Relaxed structures: CaLa2Pt2PdSn3

Films of CaLa2Pt2PdSn3 were cut with (010) or (110) faces. Each has the bulk's composition, and bare surfaces. Indices refer to the conventional cell of the ordered crystal (Amm2). On the hexagonal axes of the simpler crystal in which Ca and La aren't told apart, (010) is of the type {10-10} and (110) is of the type {10-12}. The in-plane lattice was held at the bulk's, and all atoms relaxed.

CaLa2Pt2PdSn3 (Amm2), relaxed in PBEsol:
{"group": "Amm2", "cell": {"a": 4.151, "b": 13.075, "c": 7.494}, "sites": [["Ca", "2a", 0, 0, 0.0022], ["La", "4d", 0, 0.209, 0.3815], ["Pd", "2a", 0, 0, 0.5907], ["Pt", "4e", 0.5, 0.1692, 0.095], ["Sn", "2b", 0.5, 0, 0.3349], ["Sn", "4e", 0.5, 0.1218, 0.72]]}

The (010) surface of CaLa2Pt2PdSn3 (Amm2), 13.1 Å film, relaxed in r2SCAN:
18
Lattice="4.1895 0 0 0 7.577 0 0 0 25.002" pbc="T T F"
La 0 1.027 6.662
Pt 2.095 3.053 7.331
Sn 2.095 5.891 7.319
Ca 0 3.834 9.212
Pd 0 6.87 9.198
Sn 2.095 1.157 9.285
Sn 2.095 5.889 10.759
Pt 2.095 3.06 11.391
La 0 0.884 11.984
La 0 4.673 13.018
Pt 2.095 6.849 13.611
Sn 2.095 2.1 14.243
Sn 2.095 4.946 15.717
Ca 0 0.045 15.79
Pd 0 3.081 15.804
Sn 2.095 2.103 17.683
Pt 2.095 6.842 17.671
La 0 4.816 18.34

The (010) surface of CaLa2Pt2PdSn3 (Amm2), 13.1 Å film, relaxed in PBEsol:
18
Lattice="4.151 0 0 0 7.4944 0 0 0 25.002" pbc="T T F"
La 0 1.037 6.715
Pt 2.075 3.03 7.367
Sn 2.075 5.841 7.372
Pd 0 6.788 9.231
Sn 2.075 1.143 9.319
Ca 0 3.775 9.254
Sn 2.075 5.818 10.787
Pt 2.075 3.021 11.424
La 0 0.866 11.986
La 0 4.614 13.016
Pt 2.075 6.768 13.578
Sn 2.075 2.071 14.215
Ca 0 0.028 15.748
Sn 2.075 4.89 15.683
Pd 0 3.041 15.771
Sn 2.075 2.094 17.63
Pt 2.075 6.777 17.635
La 0 4.785 18.287

The (110) surface of CaLa2Pt2PdSn3 (Amm2), 7.9 Å film, relaxed in r2SCAN:
36
Lattice="13.8663 0 0 0 7.577 0 0 0 20.5886" pbc="T T F"
La 10.461 0.735 6.654
Sn 2.097 2.287 7.052
Pt 2.503 7.068 7.124
Ca 7.666 3.956 7.417
Sn 0.642 5.057 7.35
Pd 7.871 6.838 7.724
Sn 13.159 2.101 7.831
Pt 12.525 6.886 8.042
La 4.928 0.745 8.087
Sn 10.118 5.646 8.412
Pt 10.374 2.932 8.486
La 3.749 4.766 8.601
Sn 8.198 1.407 9.141
Ca 1.245 0.076 9.554
Pd 1.267 3.093 9.669
Pt 6.075 3.074 9.818
Sn 6.534 5.859 9.823
La 12.589 4.595 10.166
La 11.386 0.806 10.423
Sn 3.574 2.07 10.766
Pt 4.033 6.863 10.771
Pd 8.84 6.882 10.919
Ca 8.863 3.865 11.034
Sn 1.91 5.195 11.448
La 6.359 0.977 11.988
Pt 13.6 6.72 12.102
Sn 13.856 1.858 12.177
Pt 11.449 3.097 12.547
La 5.179 4.533 12.502
Sn 10.815 5.89 12.758
Pd 2.237 3.049 12.865
Ca 2.442 0.168 13.171
Sn 9.466 1.268 13.238
Pt 7.604 3.279 13.465
Sn 8.011 6.075 13.536
La 13.513 4.523 13.934

The (110) surface of CaLa2Pt2PdSn3 (Amm2), 7.9 Å film, relaxed in PBEsol:
36
Lattice="13.7181 0 0 0 7.4944 0 0 0 20.5886" pbc="T T F"
La 10.32 0.744 6.688
Sn 2.094 2.241 7.058
Pt 2.484 6.974 7.128
Sn 0.617 4.989 7.387
Ca 7.578 3.857 7.455
Pd 7.707 6.782 7.649
Sn 12.993 2.11 7.824
La 4.864 0.746 8.123
Pt 12.354 6.82 8.06
Pt 10.253 2.914 8.523
Sn 9.93 5.635 8.492
La 3.737 4.71 8.59
Sn 8.116 1.335 9.205
Ca 1.223 0.054 9.532
Pd 1.226 3.053 9.637
Sn 6.499 5.811 9.825
Pt 6.002 3.039 9.85
La 12.419 4.572 10.159
La 11.299 0.825 10.429
Pt 3.998 6.787 10.738
Sn 3.501 2.064 10.764
Pd 8.774 6.8 10.952
Ca 8.777 3.802 11.057
Sn 1.884 5.082 11.383
La 6.263 0.963 11.999
Sn 0.069 1.887 12.097
Pt 13.465 6.661 12.065
Pt 11.364 3.073 12.528
La 5.136 4.493 12.466
Sn 10.725 5.857 12.765
Pd 2.293 3.035 12.939
Ca 2.421 0.11 13.134
Sn 9.383 1.242 13.202
Pt 7.516 3.227 13.461
Sn 7.906 5.989 13.531
La 13.398 4.491 13.9
